Relaxed structures: YAlO3

In YAlO3, one Y atom in 8 was replaced by Sc, Ti or Hf. All runs used one cell of 40 atoms, in which the atoms and the lattice relaxed.

Sc substituting for Y in YAlO3 (Imma), 1 in 8, relaxed in PBE (VASP):
{"group": "Fmm2", "cell": {"a": 10.484, "b": 15.0, "c": 10.504}, "sites": [["Al", "8c", 0, 0.1242, 0.3788], ["Al", "8c", 0, 0.1245, 0.873], ["Al", "16e", 0.2496, 0.1239, 0.6239], ["O", "4a", 0, 0, 0.4383], ["O", "4a", 0, 0, 0.9194], ["O", "8b", 0.25, 0.25, 0.1715], ["O", "8c", 0, 0.2487, 0.828], ["O", "8d", 0.2441, 0, 0.0783], ["O", "16e", 0.1216, 0.0957, 0.7445], ["O", "16e", 0.125, 0.0989, 0.2525], ["O", "16e", 0.1252, 0.1492, 0.9983], ["O", "16e", 0.1261, 0.1527, 0.4994], ["Sc", "4a", 0, 0, 0.6428], ["Y", "4a", 0, 0, 0.131], ["Y", "8b", 0.25, 0.25, 0.3831], ["Y", "8c", 0, 0.2497, 0.1166], ["Y", "8d", 0.2485, 0, 0.8677]]}

Ti substituting for Y in YAlO3 (Imma), 1 in 8, spin-polarized, relaxed in PBE (VASP):
{"group": "Fmm2", "cell": {"a": 10.508, "b": 15.0, "c": 10.474}, "sites": [["Al", "8c", 0, 0.1243, 0.1283], ["Al", "8c", 0, 0.1252, 0.6199], ["Al", "16e", 0.2498, 0.1231, 0.8765], ["O", "4a", 0, 0, 0.0822], ["O", "4a", 0, 0, 0.5488], ["O", "8b", 0.25, 0.25, 0.3282], ["O", "8c", 0, 0.2483, 0.1725], ["O", "8d", 0.2359, 0, 0.9226], ["O", "16e", 0.1207, 0.0941, 0.2581], ["O", "16e", 0.1248, 0.0983, 0.7452], ["O", "16e", 0.1249, 0.1494, 0.0025], ["O", "16e", 0.1269, 0.1533, 0.5008], ["Ti", "4a", 0, 0, 0.3578], ["Y", "4a", 0, 0, 0.8697], ["Y", "8b", 0.25, 0.25, 0.1166], ["Y", "8c", 0, 0.2496, 0.3839], ["Y", "8d", 0.2452, 0, 0.1329]]}

Hf substituting for Y in YAlO3 (Imma), 1 in 8, relaxed in PBE (VASP):
{"group": "Fmm2", "cell": {"a": 10.538, "b": 14.883, "c": 10.548}, "sites": [["Al", "8c", 0, 0.1248, 0.8749], ["Al", "8c", 0, 0.1259, 0.3774], ["Al", "16e", 0.2498, 0.1245, 0.1239], ["Hf", "4a", 0, 0, 0.6391], ["O", "4a", 0, 0, 0.4394], ["O", "4a", 0, 0, 0.9189], ["O", "8b", 0.25, 0.25, 0.1714], ["O", "8c", 0, 0.2484, 0.8288], ["O", "8d", 0.2492, 0, 0.5793], ["O", "16e", 0.1203, 0.0955, 0.7438], ["O", "16e", 0.1251, 0.099, 0.2523], ["O", "16e", 0.1253, 0.1483, 0.9986], ["O", "16e", 0.1261, 0.1518, 0.4992], ["Y", "4a", 0, 0, 0.131], ["Y", "8b", 0.25, 0.25, 0.3831], ["Y", "8c", 0, 0.2494, 0.6171], ["Y", "8d", 0.2482, 0, 0.8683]]}
